Relaxed structures: RuCoAl2

In RuCoAl2, every Ru atom was replaced by Cu or Ir. Each began in the structure of RuCoAl2, and the atoms and the lattice relaxed within its symmetry.

CuCoAl2 (P4/mmm), relaxed in LDA (VASP):
{"group": "P4/mmm", "cell": {"a": 2.818, "c": 5.907}, "sites": [["Al", "2g", 0, 0, 0.265], ["Co", "1d", 0.5, 0.5, 0.5], ["Cu", "1c", 0.5, 0.5, 0]]}

IrCoAl2 (P4/mmm), relaxed in LDA (VASP):
{"group": "P4/mmm", "cell": {"a": 2.903, "c": 5.76}, "sites": [["Al", "2g", 0, 0, 0.2665], ["Co", "1d", 0.5, 0.5, 0.5], ["Ir", "1c", 0.5, 0.5, 0]]}
